Relaxed structures: Ag5Cu2

Films of Ag5Cu2 were cut with (110) or (101) faces. Each has the bulk's composition, and bare surfaces. Indices refer to the conventional cell of the ordered crystal (I4/mmm). On the cubic axes of the simpler crystal in which Cu and Ag aren't told apart, (110) is of the type {100} and (101) is of the type {771}. The in-plane lattice was held at the bulk's, and all atoms relaxed.

The (110) surface of Ag5Cu2 (I4/mmm), 10.0 Å film, relaxed in r2SCAN:
35
Lattice="4.0734 0 0 -2.0367 13.1882 0 0 0 21.0375" pbc="T T F"
Ag 2.037 0 6.376
Ag 0 2.105 6.398
Ag 2.037 11.083 6.398
Ag 2.037 4.236 6.463
Ag 0 8.952 6.463
Cu 0 5.942 6.678
Cu 2.037 7.246 6.678
Ag 0 0 8.387
Ag 2.037 2.029 8.401
Ag 0 11.159 8.401
Ag 0 4.053 8.493
Ag 2.037 9.135 8.493
Cu 2.037 5.838 8.609
Cu 0 7.35 8.609
Ag 2.037 0 10.519
Ag 0 1.982 10.519
Ag 2.037 4.014 10.519
Cu 0 5.84 10.519
Cu 2.037 7.348 10.519
Ag 0 9.174 10.519
Ag 2.037 11.206 10.519
Cu 2.037 5.838 12.429
Cu 0 7.35 12.429
Ag 0 4.053 12.544
Ag 2.037 9.135 12.544
Ag 2.037 2.029 12.637
Ag 0 11.159 12.637
Ag 0 0 12.65
Cu 0 5.942 14.36
Cu 2.037 7.246 14.36
Ag 0 2.105 14.64
Ag 2.037 4.236 14.575
Ag 0 8.952 14.575
Ag 2.037 11.083 14.64
Ag 2.037 0 14.661

The (110) surface of Ag5Cu2 (I4/mmm), 10.0 Å film, relaxed in PBEsol:
35
Lattice="4.0191 0 0 -2.0095 13.1306 0 0 0 21.0375" pbc="T T F"
Ag 2.01 0 6.426
Ag 0 2.077 6.448
Ag 2.01 11.054 6.448
Ag 2.01 4.18 6.521
Ag 0 8.951 6.521
Cu 0 5.892 6.739
Cu 2.01 7.239 6.739
Ag 0 0 8.416
Ag 2.01 2.005 8.431
Ag 0 11.126 8.431
Ag 0 4.007 8.521
Ag 2.01 9.123 8.521
Cu 2.01 5.793 8.636
Cu 0 7.337 8.636
Ag 2.01 0 10.519
Ag 0 1.96 10.519
Ag 2.01 3.968 10.519
Cu 0 5.793 10.519
Cu 2.01 7.338 10.519
Ag 0 9.163 10.519
Ag 2.01 11.171 10.519
Cu 2.01 5.793 12.402
Cu 0 7.337 12.402
Ag 0 4.007 12.516
Ag 2.01 9.123 12.516
Ag 0 0 12.621
Ag 2.01 2.005 12.607
Ag 0 11.126 12.607
Cu 0 5.892 14.299
Cu 2.01 7.239 14.299
Ag 2.01 4.18 14.517
Ag 0 8.951 14.517
Ag 2.01 0 14.612
Ag 0 2.077 14.589
Ag 2.01 11.054 14.589

The (101) surface of Ag5Cu2 (I4/mmm), 11.3 Å film, relaxed in r2SCAN:
28
Lattice="2.8803 0 0 -1.4402 13.2666 0 0 0 23.8586" pbc="T T F"
Ag 1.44 1.966 6.467
Cu 1.44 5.913 7.218
Ag 1.44 8.628 7.258
Ag 1.44 12.965 7.474
Ag 0 3.875 8.025
Ag 0 10.745 8.578
Cu 0 7.02 8.792
Ag 1.44 1.564 9.214
Cu 1.44 5.343 9.854
Ag 1.44 8.765 10.173
Ag 1.44 12.564 10.334
Ag 0 3.384 10.901
Cu 0 6.711 11.351
Ag 0 10.612 11.809
Ag 1.44 1.119 12.049
Cu 1.44 5.019 12.508
Ag 1.44 8.347 12.957
Ag 1.44 12.433 13.525
Ag 0 2.965 13.686
Cu 0 6.387 14.005
Ag 0 10.167 14.645
Cu 1.44 4.71 15.067
Ag 1.44 0.985 15.28
Ag 1.44 7.855 15.834
Ag 1.44 12.032 16.385
Ag 0 3.103 16.601
Cu 0 5.817 16.64
Ag 0 9.765 17.391

The (101) surface of Ag5Cu2 (I4/mmm), 11.3 Å film, relaxed in PBEsol:
28
Lattice="2.8419 0 0 -1.421 13.2073 0 0 0 23.8586" pbc="T T F"
Ag 1.421 1.937 6.526
Cu 1.421 5.876 7.271
Ag 1.421 8.594 7.323
Ag 1.421 12.904 7.535
Ag 0 3.833 8.066
Ag 0 10.703 8.626
Cu 0 6.996 8.842
Ag 1.421 1.543 9.242
Cu 1.421 5.295 9.876
Ag 1.421 8.746 10.194
Ag 1.421 12.511 10.358
Ag 0 3.34 10.909
Cu 0 6.699 11.365
Ag 0 10.573 11.808
Ag 1.421 1.105 12.051
Cu 1.421 4.979 12.493
Ag 1.421 8.338 12.949
Ag 1.421 12.374 13.501
Ag 0 2.932 13.665
Cu 0 6.383 13.983
Ag 0 10.135 14.617
Cu 1.421 4.682 15.017
Ag 1.421 0.976 15.232
Ag 1.421 7.845 15.792
Ag 1.421 11.981 16.324
Ag 0 3.084 16.536
Cu 0 5.802 16.588
Ag 0 9.741 17.332
